Relaxed structures: Nb

In pure Nb, one Nb atom in 32 was replaced by Li, Zr or Ta. All runs used one cell of 32 atoms, in which the atoms and the lattice relaxed.

Li substituting for Nb in Nb (Im-3m), 1 in 32, relaxed in LDA (VASP):
{"group": "Fm-3m", "cell": {"a": 12.965}, "sites": [["Li", "4a", 0, 0, 0], ["Nb", "4b", 0, 0, 0.5], ["Nb", "8c", 0.25, 0.25, 0.25], ["Nb", "24d", 0, 0.25, 0.25], ["Nb", "24e", 0, 0, 0.2504], ["Nb", "32f", 0.1239, 0.1239, 0.1239], ["Nb", "32f", 0.1264, 0.1264, 0.3736]]}

Zr substituting for Nb in Nb (Im-3m), 1 in 32, relaxed in LDA (VASP):
{"group": "Fm-3m", "cell": {"a": 13.022}, "sites": [["Nb", "4b", 0, 0, 0.5], ["Nb", "8c", 0.25, 0.25, 0.25], ["Nb", "24d", 0, 0.25, 0.25], ["Nb", "24e", 0, 0, 0.2493], ["Nb", "32f", 0.1243, 0.1243, 0.3757], ["Nb", "32f", 0.1273, 0.1273, 0.1273], ["Zr", "4a", 0, 0, 0]]}

Ta substituting for Nb in Nb (Im-3m), 1 in 32, relaxed in LDA (VASP):
{"group": "Fm-3m", "cell": {"a": 12.996}, "sites": [["Nb", "4b", 0, 0, 0.5], ["Nb", "8c", 0.25, 0.25, 0.25], ["Nb", "24d", 0, 0.25, 0.25], ["Nb", "24e", 0, 0, 0.2484], ["Nb", "32f", 0.1247, 0.1247, 0.3753], ["Nb", "32f", 0.1255, 0.1255, 0.1255], ["Ta", "4a", 0, 0, 0]]}
